Trigonal Li2HfP2 from first principles

This crystal was derived from Cu2HfP2 (P-3m1) by replacing Cu by Li.

We optimised the atoms and lattice with plane-wave r2SCAN in our DFT code, keeping the symmetry. We then ran RPA@r2SCAN (VASP) on the result. For comparison we relaxed it with PBEsol (our DFT code) and the machine-learned potential PET-MAD-S 1.6.

Computing times, on virtual CPUs of a shared AMD EPYC server
Method | k-points | One run
r2SCAN (our DFT code) | 12×12×7 | 40 s on 1 CPU
r2SCAN (VASP) | 12×12×7 | not given
PBEsol (our DFT code) | 12×12×7 | 24 s on 1 CPU
LAK (VASP) | 12×12×7 | not given
HSE03 (our DFT code) | 10×10×6 | 38 s on 4 CPUs
HSE06 (our DFT code) | 10×10×6 | 40 s on 4 CPUs
RPA@r2SCAN (VASP) | n/a | not given
PET-MAD-S 1.6 | n/a | under 1 s on 1 CPU
One run is the wall time to compute the 5-atom cell from scratch, at fixed geometry with those k-points, plus any analysis of its bands, orbitals and charges, which differs between methods. The RPA's time for a cell covers about twenty starts of its program, on the primitive cell and several k-meshes, which count as one run.

The formation energy's elemental references include orthorhombic P. The RPA's numerical error is about 5 meV per atom in a crystal with a clear gap and 15 in one without, or at times three times that, so it doesn't resolve smaller differences. The density of states is a broadened average over interpolated bands, and can be 20% or more from the value at the Fermi level itself.

The crystal is trigonal (P-3m1). Its primitive cell in POSCAR format:
Li2HfP2
1.0
3.8364 0 0
-1.9182 3.3224 0
0 0 6.5783
P Li Hf
2 2 1
Direct
0.3333 0.6667 0.7758
0.6667 0.3333 0.2242
0.3333 0.6667 0.376
0.6667 0.3333 0.624
0 0 0

Property | r2SCAN | PBEsol | RPA@r2SCAN | PET-MAD-S 1.6
Formation energy (eV/atom) | −1.069 | −0.942 | −1.011 | −1.076
Volume per atom (Å³) | 16.77 | 16.29 | n/a | 16.73
Bulk modulus (GPa) | n/a | 71 | n/a | 69
Density of states at E_F (states/eV per atom) | 0.04 | 0.10 | n/a | n/a
Shear modulus (GPa) | n/a | 52 | n/a | 56
Debye temperature from elasticity (K) | n/a | 411 | n/a | 429
Highest phonon at Γ (cm⁻¹) | 431 | 441 | n/a | 428

It has no band gap in r2SCAN, and the states at the Fermi level are mainly Hf d and P p.

At 0 K, r2SCAN finds no imaginary vibration at the zone centre.